Crystal record: Li2Al3Ag3 (Pmmn)

This crystal was modelled from LiCu3 (I4/mmm) by replacing Cu by Ag, then making a 2 + 2 superlattice of Ag and Al (100) planes.

We optimised the atoms and lattice with plane-wave r2SCAN in VASP, keeping the symmetry. For comparison we relaxed it with the machine-learned potential PET-MAD-S 1.6.

Computing times, on virtual CPUs of a shared Intel Xeon server
Method | k-points | One run
r2SCAN (VASP) | 8×4×4 | not given
r2SCAN (GPAW) | 8×4×4 | 4.2 min on 8 CPUs
PET-MAD-S 1.6 | n/a | under 1 s on 1 CPU
One run is the wall time to compute the 16-atom cell from scratch, at fixed geometry with those k-points, plus any analysis of its bands, orbitals and charges, which differs between methods.

The density of states is a broadened average over interpolated bands, and can be 20% or more from the value at the Fermi level itself.

Orthorhombic, Pmmn (No. 59, origin choice 1), with a = 4.022 Å, b = 7.874 Å, c = 8.009 Å
Li 2a (0, 0, 0.622), 2a (0, 0, 0.111)
Al 4e (0, 0.250, 0.376), 2b (1/2, 0, 0.382)
Ag 4e (0, 0.262, 0.864), 2b (0, 1/2, 0.143)

Property | Method and value
Formation energy (eV/atom) | r2SCAN gives −0.149, PET-MAD-S 1.6 gives −0.131
Volume per atom (Å³) | r2SCAN gives 15.85, PET-MAD-S 1.6 gives 15.98
Bulk modulus (GPa) | PET-MAD-S 1.6 gives 68
Density of states within 0.4 eV of E_F (states/eV per atom) | r2SCAN gives 0.27

It has no band gap in r2SCAN, and the states at the Fermi level are mainly Ag p, Ag d and Al p.

At 0 K, PET-MAD-S 1.6 finds no imaginary vibration in a supercell of 32 atoms.